Relaxed structures: LuVO4

In LuVO4, one V atom in 4 was replaced by Ge or Ta. All runs used one cell of 24 atoms, in which the atoms and the lattice relaxed.

Ge substituting for V in LuVO4 (I41/a), 1 in 4, spin-polarized, relaxed in r2SCAN+D3(BJ):
24
Lattice="-3.5081 -5.4646 0.0265 -3.5081 5.4646 0.0265 -0.0575 0 -7.0162" pbc="T T T"
O -2.318 -0.463 -6.452
O -2.972 2.279 -6.484
Lu -4.435 -4.083 -6.106
Ge -4.435 1.368 -6.106
O -2.39 -3.186 -5.754
O -6.553 -0.463 -5.76
O -4.751 -2.268 -4.701
O -4.055 0.459 -4.641
Lu -2.677 -1.367 -4.387
V -6.174 -1.366 -4.344
O -1.27 0.467 -4.048
O -4.092 3.213 -3.987
O -2.984 -3.205 -2.97
O -5.814 -0.48 -2.911
Lu -4.407 1.352 -2.598
V -0.899 1.363 -2.624
O -2.999 -0.48 -2.285
O -2.321 2.259 -2.252
O -0.527 0.467 -1.201
O -4.722 3.213 -1.209
V -2.64 -1.366 -0.852
Lu -6.136 -1.367 -0.809
O -4.758 0.459 -0.555
O -4.063 -2.268 -0.495

Ta substituting for V in LuVO4 (I41/a), 1 in 4, relaxed in r2SCAN+D3(BJ):
24
Lattice="-3.5376 -5.4484 0.0256 -3.5376 5.4484 0.0256 -0.0604 0 -7.0924" pbc="T T T"
O -2.934 2.317 -6.589
O -2.434 -0.405 -6.51
Lu -4.475 -4.065 -6.174
Ta -4.475 1.361 -6.174
O -2.479 -3.132 -5.785
O -6.516 -0.405 -5.838
O -4.801 -2.248 -4.739
O -4.055 0.432 -4.613
V -6.225 -1.358 -4.409
Lu -2.704 -1.364 -4.383
O -1.259 0.457 -4.091
O -4.122 3.159 -4.129
O -3.006 -3.21 -2.983
O -5.888 -0.498 -2.969
V -0.907 1.347 -2.653
Lu -4.445 1.345 -2.628
O -3.001 -0.498 -2.286
O -2.345 2.238 -2.298
O -0.555 0.457 -1.215
O -4.767 3.159 -1.127
Lu -6.185 -1.364 -0.872
V -2.664 -1.358 -0.846
O -4.834 0.432 -0.642
O -4.089 -2.248 -0.516
